Relaxed structures: YScB4

One point defect at a time was put into YScB4: Y-on-Sc antisite; Y vacancy; C interstitial. The perfect cell has 24 atoms. Its lattice was held, and the atoms relaxed.

A neutral Y-on-Sc antisite in YScB4 (P6/mmm), 24-atom cell, relaxed in r2SCAN:
{"group": "P6/mmm", "cell": {"a": 6.431, "c": 7.409}, "sites": [["B", "4h", "1/3", "2/3", 0.2625], ["B", "12o", 0.1691, 0.3382, 0.2607], ["Sc", "3g", 0, 0.5, 0.5], ["Y", "1a", 0, 0, 0], ["Y", "1b", 0, 0, 0.5], ["Y", "3f", 0, 0.5, 0]]}

A neutral Y-on-Sc antisite in YScB4 (P6/mmm), 24-atom cell, relaxed in PBEsol:
{"group": "P6/mmm", "cell": {"a": 6.389, "c": 7.324}, "sites": [["B", "4h", "1/3", "2/3", 0.2628], ["B", "12o", 0.1689, 0.3377, 0.2608], ["Sc", "3g", 0, 0.5, 0.5], ["Y", "1a", 0, 0, 0], ["Y", "1b", 0, 0, 0.5], ["Y", "3f", 0, 0.5, 0]]}

A neutral Y-on-Sc antisite in YScB4 (P6/mmm), 24-atom cell, relaxed in r2SCAN+rVV10:
{"group": "P6/mmm", "cell": {"a": 6.424, "c": 7.392}, "sites": [["B", "4h", "1/3", "2/3", 0.2625], ["B", "12o", 0.1691, 0.3382, 0.2607], ["Sc", "3g", 0, 0.5, 0.5], ["Y", "1a", 0, 0, 0], ["Y", "1b", 0, 0, 0.5], ["Y", "3f", 0, 0.5, 0]]}

A neutral Y vacancy in YScB4 (P6/mmm), 24-atom cell, relaxed in r2SCAN:
{"group": "P6/mmm", "cell": {"a": 6.431, "c": 7.409}, "sites": [["B", "4h", "1/3", "2/3", 0.262], ["B", "12o", 0.1649, 0.3298, 0.2691], ["Sc", "1b", 0, 0, 0.5], ["Sc", "3g", 0, 0.5, 0.5], ["Y", "3f", 0, 0.5, 0]]}

A neutral Y vacancy in YScB4 (P6/mmm), 24-atom cell, relaxed in PBEsol:
{"group": "P6/mmm", "cell": {"a": 6.389, "c": 7.324}, "sites": [["B", "4h", "1/3", "2/3", 0.2627], ["B", "12o", 0.1651, 0.3303, 0.269], ["Sc", "1b", 0, 0, 0.5], ["Sc", "3g", 0, 0.5, 0.5], ["Y", "3f", 0, 0.5, 0]]}

A neutral Y vacancy in YScB4 (P6/mmm), 24-atom cell, relaxed in r2SCAN+rVV10:
{"group": "P6/mmm", "cell": {"a": 6.424, "c": 7.392}, "sites": [["B", "4h", "1/3", "2/3", 0.262], ["B", "12o", 0.1648, 0.3296, 0.2688], ["Sc", "1b", 0, 0, 0.5], ["Sc", "3g", 0, 0.5, 0.5], ["Y", "3f", 0, 0.5, 0]]}

A neutral C interstitial in YScB4 (P6/mmm), 24-atom cell, relaxed in r2SCAN:
{"group": "Cmm2", "cell": {"a": 6.431, "b": 11.138, "c": 7.409}, "sites": [["B", "4e", 0, 0.0815, 0.725], ["B", "4e", 0, 0.0842, 0.2547], ["B", "4e", 0, 0.3768, 0.2541], ["B", "4e", 0, 0.4173, 0.7233], ["B", "8f", 0.2426, 0.1731, 0.2548], ["B", "8f", 0.2485, 0.3349, 0.7232], ["C", "2b", 0, 0.5, 0.2556], ["Sc", "4d", 0.2488, 0.5, 0.4883], ["Sc", "4e", 0, 0.2437, 0.4987], ["Y", "4d", 0.2473, 0.5, 0.9922], ["Y", "4e", 0, 0.2448, 0.98]]}

A neutral C interstitial in YScB4 (P6/mmm), 24-atom cell, relaxed in PBEsol:
{"group": "Cmm2", "cell": {"a": 6.389, "b": 11.066, "c": 7.324}, "sites": [["B", "4e", 0, 0.0815, 0.7247], ["B", "4e", 0, 0.0842, 0.2549], ["B", "4e", 0, 0.3755, 0.2541], ["B", "4e", 0, 0.4171, 0.723], ["B", "8f", 0.2412, 0.1726, 0.2552], ["B", "8f", 0.2485, 0.335, 0.7231], ["C", "2b", 0, 0.5, 0.2553], ["Sc", "4d", 0.2478, 0.5, 0.4879], ["Sc", "4e", 0, 0.2439, 0.4989], ["Y", "4d", 0.2466, 0.5, 0.9925], ["Y", "4e", 0, 0.2449, 0.9799]]}

A neutral C interstitial in YScB4 (P6/mmm), 24-atom cell, relaxed in r2SCAN+rVV10:
{"group": "Cmm2", "cell": {"a": 6.424, "b": 11.127, "c": 7.392}, "sites": [["B", "4e", 0, 0.0816, 0.7251], ["B", "4e", 0, 0.0842, 0.2547], ["B", "4e", 0, 0.3767, 0.2541], ["B", "4e", 0, 0.4173, 0.7233], ["B", "8f", 0.2425, 0.173, 0.2547], ["B", "8f", 0.2485, 0.3349, 0.7231], ["C", "2b", 0, 0.5, 0.2556], ["Sc", "4d", 0.2487, 0.5, 0.4884], ["Sc", "4e", 0, 0.2437, 0.4986], ["Y", "4d", 0.2472, 0.5, 0.9922], ["Y", "4e", 0, 0.2447, 0.9801]]}
